Hexagonal Cr3Fe from first principles

This crystal was built from Mn3Fe (P63/mmc) by replacing Mn by Cr.

The geometry is from PBEsol (our DFT code, 420 eV cutoff) under symmetry constraints. Values from the hybrid HSE06 (our DFT code) and the machine-learned potential PET-OMat-S follow a separate relaxation.

Computing times, on virtual CPUs of a shared AMD EPYC server
Method | k-points | One run
PBEsol (our DFT code) | 10×10×10 | 33 s on 1 CPU
r2SCAN (VASP) | 10×10×10 | not given
HSE06 (our DFT code) | 8×8×8 | 28 s on 8 CPUs
RPA@r2SCAN (VASP) | n/a | not given
PET-OMat-S | n/a | under 1 s on 1 CPU
One run is the wall time to compute the 8-atom cell from scratch, at fixed geometry with those k-points, plus any analysis of its bands, orbitals and charges, which differs between methods. The RPA's time for a cell covers about twenty starts of its program, on the primitive cell and several k-meshes, which count as one run.

A machine-learned potential finds that this structure, once disturbed, distorts and gains at least 196 meV per atom. The properties listed below are for a state with no moment on Cr or Fe. HSE06 tends to make a metal's bands too wide and its moments too large, so a GGA is often nearer to measurement. The density of states is a broadened average over interpolated bands, and can be 20% or more from the value at the Fermi level itself.

The crystal is hexagonal (P63/mmc). Its primitive cell in extended XYZ format, in Å:
8
Lattice="4.9696 0 0 -2.4848 4.3038 0 0 0 4.114" pbc="T T T"
Cr 2.485 2.854 1.029
Cr 0 1.45 3.086
Cr -1.229 3.579 3.086
Cr 3.714 0.725 1.029
Cr 1.256 0.725 1.029
Cr 1.229 3.579 3.086
Fe 0 2.869 1.029
Fe 2.485 1.435 3.086

Formation energy (eV/atom): PBEsol gives 0.284, PET-OMat-S gives 0.297
Volume per atom (Å³): PBEsol gives 11.00, HSE06 gives 11.03, PET-OMat-S gives 11.39
Density of states at E_F (states/eV per atom): PBEsol gives 1.91, HSE06 gives 1.05
Highest phonon at Γ (cm⁻¹): PBEsol gives 314, PET-OMat-S gives 285

It has no band gap in PBEsol, and the states at the Fermi level are mainly Cr d and Fe d. It has none in HSE06 either.

At 0 K, PBEsol finds it unstable, with imaginary vibration at the zone centre (down to 97i cm⁻¹). In PBEsol it is unstable against its elements. The RPA's numerical error is about 5 meV per atom in a crystal with a clear gap and 15 in one without, or at times three times that, so it doesn't resolve smaller differences. Its formation energies count from magnetic elements whose own energies can be 0.1 to 0.2 eV per atom off. In RPA@r2SCAN (VASP), at the PBEsol geometry and so with some strain energy, this crystal's formation energy from the elements is 0.338 eV/atom.